Relaxed structures: TiWAl6

Films of TiWAl6 with (010) faces were cut to different thicknesses. Each has the bulk's composition, and bare surfaces. Indices refer to the conventional cell of the ordered crystal (C2/m). On the tetragonal axes of the simpler crystal in which Ti and W aren't told apart, (010) is of the type {100}. The in-plane lattice was held at the bulk's, and all atoms relaxed.

The (010) surface of TiWAl6 (C2/m), 3.8 Å film, relaxed in PBE (VASP):
16
Lattice="7.6732 0 0 -3.8135 8.4573 0 0 0 14.9005" pbc="T T F"
Al 3.955 2.134 6.427
Al -0.095 6.324 6.427
Al 1.975 0.242 6.488
Al -0.059 2.222 6.519
Ti 1.93 4.229 6.46
Al 3.919 6.235 6.519
Al 1.885 8.215 6.488
W -1.907 4.229 6.753
W 0 0 8.147
Ti 3.837 0 8.44
Al 5.826 2.007 8.381
Al 3.792 3.986 8.412
Al 0.068 4.471 8.412
Al -1.966 6.451 8.381
Al 1.811 2.095 8.473
Al 2.048 6.362 8.473

The (010) surface of TiWAl6 (C2/m), 5.7 Å film, relaxed in PBE (VASP):
24
Lattice="7.6732 0 0 -3.8135 8.4573 0 0 0 16.801" pbc="T T F"
Al -0.087 2.219 6.448
Al 3.995 2.167 6.428
Al 3.947 6.238 6.448
Al -0.135 6.29 6.428
Al 1.903 0.197 6.514
Ti 1.93 4.229 6.452
Al 1.957 8.26 6.514
W -1.907 4.229 6.694
W 0 0 8.401
Ti 3.837 0 8.401
Al 5.795 2.074 8.401
Al 1.894 2.17 8.401
Al 3.813 4.184 8.401
Al 0.046 4.273 8.401
Al 1.965 6.288 8.401
Al -1.935 6.383 8.401
W -1.907 4.229 10.107
Al 1.903 0.197 10.287
Ti 1.93 4.229 10.349
Al 1.957 8.26 10.287
Al -0.087 2.219 10.353
Al 3.995 2.167 10.373
Al 3.947 6.238 10.353
Al -0.135 6.29 10.373

The (010) surface of TiWAl6 (C2/m), 7.6 Å film, relaxed in PBE (VASP):
32
Lattice="7.6732 0 0 -3.8135 8.4573 0 0 0 18.7016" pbc="T T F"
Al 1.898 0.206 6.45
Al 3.993 2.158 6.423
Al -0.133 6.3 6.423
Al 1.962 8.252 6.45
Al -0.095 2.204 6.452
Ti 1.93 4.229 6.488
Al 3.954 6.253 6.452
W -1.907 4.229 6.743
W 0 0 8.389
Ti 3.837 0 8.358
Al 1.904 2.134 8.361
Al 5.775 2.081 8.4
Al 3.833 4.187 8.439
Al 0.027 4.27 8.439
Al 1.955 6.323 8.361
Al -1.915 6.376 8.4
Al 1.934 0.042 10.263
Al -0.009 2.147 10.302
Al 3.862 2.094 10.34
W -1.907 4.229 10.313
Ti 1.93 4.229 10.344
Al 3.868 6.31 10.302
Al -0.002 6.363 10.34
Al 1.926 8.416 10.263
W 0 0 11.958
Ti 3.837 0 12.214
Al 5.861 2.025 12.25
Al -2.001 6.433 12.25
Al 1.773 2.071 12.279
Al 3.868 4.023 12.252
Al -0.009 4.434 12.252
Al 2.086 6.386 12.279

The (010) surface of TiWAl6 (C2/m), 9.5 Å film, relaxed in PBE (VASP):
40
Lattice="7.6732 0 0 -3.8135 8.4573 0 0 0 20.6021" pbc="T T F"
Al -0.097 2.208 6.434
Al 3.99 2.164 6.425
Al 3.957 6.249 6.434
Al -0.13 6.293 6.425
Al 1.901 0.188 6.482
Ti 1.93 4.229 6.476
Al 1.958 8.269 6.482
W -1.907 4.229 6.735
W 0 0 8.431
Ti 3.837 0 8.387
Al 1.899 2.136 8.351
Al 5.781 2.089 8.398
Al 3.828 4.195 8.408
Al 0.032 4.262 8.408
Al 1.96 6.321 8.351
Al -1.921 6.368 8.398
Al 1.918 0.032 10.301
Al 0.011 2.131 10.301
Al 3.854 2.106 10.301
W -1.907 4.229 10.301
Ti 1.93 4.229 10.301
Al 3.849 6.326 10.301
Al 0.006 6.352 10.301
Al 1.942 8.425 10.301
W 0 0 12.171
Ti 3.837 0 12.215
Al 5.781 2.089 12.204
Al 3.828 4.195 12.194
Al 0.032 4.262 12.194
Al -1.921 6.368 12.204
Al 1.899 2.136 12.251
Al 1.96 6.321 12.251
W -1.907 4.229 13.867
Al 1.901 0.188 14.12
Ti 1.93 4.229 14.127
Al 1.958 8.269 14.12
Al -0.097 2.208 14.169
Al 3.99 2.164 14.177
Al 3.957 6.249 14.169
Al -0.13 6.293 14.177
